Relaxed structures: Ru3Ni

Biaxial strain was applied to Ru3Ni in the (001) plane. Positive strain is tensile. Indices refer to the conventional cell of the ordered crystal (Pmmm). On the cubic axes of the simpler crystal in which Ni and Ru aren't told apart, (001) is of the type {110}. The atoms and the rest of the lattice relaxed, so that the only stress is the imposed one.

Ru3Ni (Pmmm), -1% biaxial strain in the (001) plane, relaxed in PBEsol (GPAW):
{"group": "Pmmm", "cell": {"a": 2.615, "b": 3.669, "c": 5.219}, "sites": [["Ni", "1a", 0, 0, 0], ["Ru", "1c", 0, 0, 0.5], ["Ru", "2t", 0.5, 0.5, 0.2422]]}

Ru3Ni (Pmmm), +1% biaxial strain in the (001) plane, relaxed in PBEsol (GPAW):
{"group": "Pmmm", "cell": {"a": 2.668, "b": 3.743, "c": 5.151}, "sites": [["Ni", "1a", 0, 0, 0], ["Ru", "1c", 0, 0, 0.5], ["Ru", "2t", 0.5, 0.5, 0.2427]]}

Ru3Ni (Pmmm), +2% biaxial strain in the (001) plane, relaxed in PBEsol (GPAW):
{"group": "Pmmm", "cell": {"a": 2.694, "b": 3.78, "c": 5.122}, "sites": [["Ni", "1a", 0, 0, 0], ["Ru", "1c", 0, 0, 0.5], ["Ru", "2t", 0.5, 0.5, 0.2429]]}

Ru3Ni (Pmmm), +2% biaxial strain in the (001) plane, other dimensions held, relaxed in PBEsol (GPAW):
{"group": "Pmmm", "cell": {"a": 2.694, "b": 3.78, "c": 5.183}, "sites": [["Ni", "1a", 0, 0, 0], ["Ru", "1c", 0, 0, 0.5], ["Ru", "2t", 0.5, 0.5, 0.243]]}
